Orthorhombic TiIr2Al8 from first principles

The starting structure is a calculated one from the Alexandria database (agm005940343).

How was it computed?
Our DFT code relaxed the cell in r2SCAN, with our DFT code's soft PAW datasets, plane waves to 500 eV, Gaussian smearing of 0.1 eV. A copy was also relaxed with PBEsol (our DFT code), the machine-learned potential PET-MAD-S 1.6 and the hybrid HSE06 (our DFT code).

Computing times, on virtual CPUs of a shared AMD EPYC server
Method | k-points | One run
r2SCAN (our DFT code) | 9×9×9 | 98 s on 1 CPU
r2SCAN (VASP) | 9×9×9 | not given
PBEsol (our DFT code) | 9×9×9 | 60 s on 1 CPU
r2SCAN+SOC (our DFT code) | 9×9×9 | 89 s on 4 CPUs
HSE06 (our DFT code) | 9×9×9 | 64 s on 16 CPUs
PET-MAD-S 1.6 | n/a | under 1 s on 1 CPU
One run is the wall time to compute the 11-atom cell from scratch, at fixed geometry with those k-points, plus any analysis of its bands, orbitals and charges, which differs between methods.

HSE06 tends to make a metal's bands too wide and its moments too large, so a GGA is often nearer to measurement. The density of states is a broadened average over interpolated bands, and can be 20% or more from the value at the Fermi level itself. A review of the runs doubts the density of states, as the average over energy may be far from the value at the Fermi level itself, and can even change the other way.

Where are the atoms?
The crystal is orthorhombic (Immm). Its primitive cell in POSCAR format:
TiIr2Al8
1.0
3.9282 0 0
-1.9641 3.7756 5.6864
1.9641 -3.7756 5.6864
Al Ti Ir
8 1 2
Direct
0.1903 0.6903 0.3097
0.8097 0.3097 0.6903
0.5 0.1572 0.1572
0.5 0.8428 0.8428
0.2754 0.435 0.8842
0.7246 0.565 0.1158
0.7246 0.8842 0.435
0.2754 0.1158 0.565
0 0 0
0 0.3007 0.3007
0 0.6993 0.6993

What does the calculation predict?
Method | Formation energy (eV/atom) | Bulk modulus (GPa) | Density of states within 0.4 eV of E_F (states/eV per atom) | Shear modulus (GPa)
r2SCAN | −0.659 | n/a | 0.32 | n/a
PBEsol | −0.592 | 139 | 0.35 | 85
PET-MAD-S 1.6 | −0.650 | 121 | n/a | 76
HSE06 | −0.709 | 143 | 0.24 | 97

What is known of its stability?
At 0 K, PBEsol finds no imaginary vibration at the zone centre.